Relaxed structures: CdSe

Biaxial strain was applied to CdSe in the (001) plane. Positive strain is tensile. The atoms and the rest of the lattice relaxed, so that the only stress is the imposed one.

CdSe (Fm-3m), relaxed in optB88-vdW (VASP):
{"group": "Fm-3m", "cell": {"a": 5.736}, "sites": [["Cd", "4a", 0, 0, 0], ["Se", "4b", 0, 0, 0.5]]}

CdSe (Fm-3m), -2% biaxial strain in the (001) plane, relaxed in PBEsol (our DFT code):
{"group": "I4/mmm", "cell": {"a": 3.9, "c": 5.718}, "sites": [["Cd", "2a", 0, 0, 0], ["Se", "2b", 0, 0, 0.5]]}

CdSe (Fm-3m), -2% biaxial strain in the (001) plane, relaxed in optB88-vdW (VASP):
{"group": "I4/mmm", "cell": {"a": 3.975, "c": 5.829}, "sites": [["Cd", "2a", 0, 0, 0], ["Se", "2b", 0, 0, 0.5]]}

CdSe (Fm-3m), -2% biaxial strain in the (001) plane, relaxed in r2SCAN (VASP):
{"group": "I4/mmm", "cell": {"a": 3.944, "c": 5.782}, "sites": [["Cd", "2a", 0, 0, 0], ["Se", "2b", 0, 0, 0.5]]}

CdSe (Fm-3m), -1% biaxial strain in the (001) plane, relaxed in PBEsol (our DFT code):
{"group": "I4/mmm", "cell": {"a": 3.939, "c": 5.673}, "sites": [["Cd", "2a", 0, 0, 0], ["Se", "2b", 0, 0, 0.5]]}

CdSe (Fm-3m), -1% biaxial strain in the (001) plane, relaxed in optB88-vdW (VASP):
{"group": "I4/mmm", "cell": {"a": 4.016, "c": 5.782}, "sites": [["Cd", "2a", 0, 0, 0], ["Se", "2b", 0, 0, 0.5]]}

CdSe (Fm-3m), +1% biaxial strain in the (001) plane, relaxed in PBEsol (our DFT code):
{"group": "I4/mmm", "cell": {"a": 4.019, "c": 5.587}, "sites": [["Cd", "2a", 0, 0, 0], ["Se", "2b", 0, 0, 0.5]]}

CdSe (Fm-3m), +1% biaxial strain in the (001) plane, relaxed in optB88-vdW (VASP):
{"group": "I4/mmm", "cell": {"a": 4.097, "c": 5.696}, "sites": [["Cd", "2a", 0, 0, 0], ["Se", "2b", 0, 0, 0.5]]}

CdSe (Fm-3m), +2% biaxial strain in the (001) plane, relaxed in PBEsol (our DFT code):
{"group": "I4/mmm", "cell": {"a": 4.059, "c": 5.552}, "sites": [["Cd", "2a", 0, 0, 0], ["Se", "2b", 0, 0, 0.5]]}

CdSe (Fm-3m), +2% biaxial strain in the (001) plane, relaxed in optB88-vdW (VASP):
{"group": "I4/mmm", "cell": {"a": 4.137, "c": 5.66}, "sites": [["Cd", "2a", 0, 0, 0], ["Se", "2b", 0, 0, 0.5]]}

CdSe (Fm-3m), +2% biaxial strain in the (001) plane, other dimensions held, relaxed in PBEsol (our DFT code):
{"group": "I4/mmm", "cell": {"a": 4.059, "c": 5.627}, "sites": [["Cd", "2a", 0, 0, 0], ["Se", "2b", 0, 0, 0.5]]}

CdSe (Fm-3m), +2% biaxial strain in the (001) plane, other dimensions held, relaxed in optB88-vdW (VASP):
{"group": "I4/mmm", "cell": {"a": 4.137, "c": 5.737}, "sites": [["Cd", "2a", 0, 0, 0], ["Se", "2b", 0, 0, 0.5]]}
